Relaxed structures: GeTe2

In GeTe2, every Ge atom was replaced by Zr or Hf. Each began in the structure of GeTe2, and the atoms and the lattice relaxed within its symmetry.

ZrTe2 (I-42d), relaxed in PBEsol (ABINIT):
{"group": "I-42d", "cell": {"a": 6.196, "c": 11.468}, "sites": [["Te", "8d", 0.2173, 0.75, 0.625], ["Zr", "4a", 0, 0, 0]]}

HfTe2 (I-42d), relaxed in PBEsol (ABINIT):
{"group": "I-42d", "cell": {"a": 6.21, "c": 11.434}, "sites": [["Hf", "4a", 0, 0, 0], ["Te", "8d", 0.2228, 0.75, 0.625]]}

HfTe2 (I-42d), held on the lattice of GeTe2, relaxed in PBEsol (ABINIT):
{"group": "I-42d", "cell": {"a": 5.817, "c": 11.213}, "sites": [["Hf", "4a", 0, 0, 0], ["Te", "8d", 0.1927, 0.75, 0.625]]}
